Relaxed structures: Cu2CdSnO4

In Cu2CdSnO4, every Sn atom was replaced by Si or Hf. Each began in the structure of Cu2CdSnO4, and the atoms and the lattice relaxed within its symmetry.

Cu2CdSnO4 (P4mm), spin-polarized, unstable to distortion according to a learned potential, relaxed in rVV10 (our DFT code):
{"group": "P4mm", "cell": {"a": 3.876, "c": 7.745}, "sites": [["Cd", "1b", 0.5, 0.5, 0.9038], ["Cu", "1a", 0, 0, 0.0934], ["Cu", "1b", 0.5, 0.5, 0.3953], ["O", "2c", 0, 0.5, 0.0489], ["O", "2c", 0, 0.5, 0.4551], ["Sn", "1a", 0, 0, 0.5998]]}

Cu2CdSnO4 (P4mm), spin-polarized, unstable to distortion according to a learned potential, relaxed in r2SCAN+rVV10 (VASP):
{"group": "P4mm", "cell": {"a": 3.802, "c": 7.514}, "sites": [["Cd", "1b", 0.5, 0.5, 0.8998], ["Cu", "1a", 0, 0, 0.0955], ["Cu", "1b", 0.5, 0.5, 0.3898], ["O", "2c", 0, 0.5, 0.0539], ["O", "2c", 0, 0.5, 0.4546], ["Sn", "1a", 0, 0, 0.5978]]}

Cu2CdHfO4 (P4mm), unstable to distortion according to a learned potential, relaxed in r2SCAN+rVV10 (VASP):
{"group": "P4mm", "cell": {"a": 3.915, "c": 6.207}, "sites": [["Cd", "1b", 0.5, 0.5, 0.8337], ["Cu", "1a", 0, 0, 0.0708], ["Cu", "1b", 0.5, 0.5, 0.2536], ["Hf", "1a", 0, 0, 0.4965], ["O", "2c", 0, 0.5, 0.0864], ["O", "2c", 0, 0.5, 0.5863]]}
